Relaxed structures: Ta3Zr2NbN3

Biaxial strain was applied to Ta3Zr2NbN3 in the (001) plane. Positive strain is tensile. Indices refer to the conventional cell of the ordered crystal (Cm). On the hexagonal axes of the simpler crystal in which Zr and Nb aren't told apart, (001) is of the type {0001}. The atoms and the rest of the lattice relaxed, so that the only stress is the imposed one.

Ta3Zr2NbN3 (Cm), +0.5% biaxial strain in the (001) plane, relaxed in r2SCAN (VASP):
{"group": "Cm", "cell": {"a": 5.438, "b": 9.368, "c": 5.015, "beta": 90.38}, "sites": [["N", "2a", 0.0057, 0, 0.987], ["N", "4b", 0.4989, 0.1638, 0.5114], ["Nb", "2a", 0.3357, 0, 0.2455], ["Ta", "2a", 0.1586, 0.5, 0.7576], ["Ta", "4b", 0.1677, 0.1652, 0.7469], ["Zr", "4b", 0.3334, 0.3324, 0.2466]]}

Ta3Zr2NbN3 (Cm), +0.5% biaxial strain in the (001) plane, relaxed in PBEsol (VASP):
{"group": "Cm", "cell": {"a": 5.388, "b": 9.311, "c": 4.991, "beta": 90.65}, "sites": [["N", "2a", 0.0061, 0, 0.9881], ["N", "4b", 0.4987, 0.1641, 0.5106], ["Nb", "2a", 0.3353, 0, 0.248], ["Ta", "2a", 0.1602, 0.5, 0.7556], ["Ta", "4b", 0.168, 0.1652, 0.7467], ["Zr", "4b", 0.3325, 0.3328, 0.2469]]}

Ta3Zr2NbN3 (Cm), +1% biaxial strain in the (001) plane, relaxed in r2SCAN (VASP):
{"group": "Cm", "cell": {"a": 5.465, "b": 9.415, "c": 4.997, "beta": 90.36}, "sites": [["N", "2a", 0.4944, 0.5, 0.0132], ["N", "4b", 0.0011, 0.3363, 0.4886], ["Nb", "2a", 0.1642, 0.5, 0.7546], ["Ta", "2a", 0.3419, 0, 0.2425], ["Ta", "4b", 0.3323, 0.3349, 0.253], ["Zr", "4b", 0.1664, 0.1676, 0.7533]]}

Ta3Zr2NbN3 (Cm), +1% biaxial strain in the (001) plane, relaxed in PBEsol (VASP):
{"group": "Cm", "cell": {"a": 5.415, "b": 9.358, "c": 4.971, "beta": 90.64}, "sites": [["N", "2a", 0.0061, 0, 0.9879], ["N", "4b", 0.4987, 0.1641, 0.5107], ["Nb", "2a", 0.3354, 0, 0.248], ["Ta", "2a", 0.1598, 0.5, 0.7555], ["Ta", "4b", 0.168, 0.1651, 0.7467], ["Zr", "4b", 0.3326, 0.3328, 0.2469]]}

Ta3Zr2NbN3 (Cm), +1.5% biaxial strain in the (001) plane, relaxed in r2SCAN (VASP):
{"group": "Cm", "cell": {"a": 5.492, "b": 9.461, "c": 4.979, "beta": 90.35}, "sites": [["N", "2a", 0.0055, 0, 0.9866], ["N", "4b", 0.4989, 0.1637, 0.5115], ["Nb", "2a", 0.336, 0, 0.2454], ["Ta", "2a", 0.1576, 0.5, 0.7575], ["Ta", "4b", 0.1677, 0.165, 0.747], ["Zr", "4b", 0.3338, 0.3324, 0.2468]]}

Ta3Zr2NbN3 (Cm), +1.5% biaxial strain in the (001) plane, relaxed in PBEsol (VASP):
{"group": "Cm", "cell": {"a": 5.441, "b": 9.404, "c": 4.953, "beta": 90.63}, "sites": [["N", "2a", 0.494, 0.5, 0.0124], ["N", "4b", 0.0013, 0.3359, 0.4893], ["Nb", "2a", 0.1645, 0.5, 0.752], ["Ta", "2a", 0.3406, 0, 0.2446], ["Ta", "4b", 0.3319, 0.335, 0.2533], ["Zr", "4b", 0.1672, 0.1672, 0.7529]]}

Ta3Zr2NbN3 (Cm), +1.5% biaxial strain in the (001) plane, other dimensions held, relaxed in r2SCAN (VASP):
{"group": "Cm", "cell": {"a": 5.492, "b": 9.461, "c": 5.034, "beta": 90.4}, "sites": [["N", "2a", 0.4942, 0.5, 0.0137], ["N", "4b", 0.0011, 0.3362, 0.4882], ["Nb", "2a", 0.1642, 0.5, 0.7543], ["Ta", "2a", 0.3421, 0, 0.243], ["Ta", "4b", 0.3322, 0.3351, 0.2533], ["Zr", "4b", 0.1664, 0.1675, 0.7531]]}

Ta3Zr2NbN3 (Cm), +1.5% biaxial strain in the (001) plane, other dimensions held, relaxed in PBEsol (VASP):
{"group": "Cm", "cell": {"a": 5.441, "b": 9.404, "c": 5.011, "beta": 90.67}, "sites": [["N", "2a", 0.0062, 0, 0.9875], ["N", "4b", 0.4986, 0.1642, 0.511], ["Nb", "2a", 0.3354, 0, 0.2484], ["Ta", "2a", 0.1597, 0.5, 0.755], ["Ta", "4b", 0.1681, 0.165, 0.7463], ["Zr", "4b", 0.3326, 0.3328, 0.2472]]}
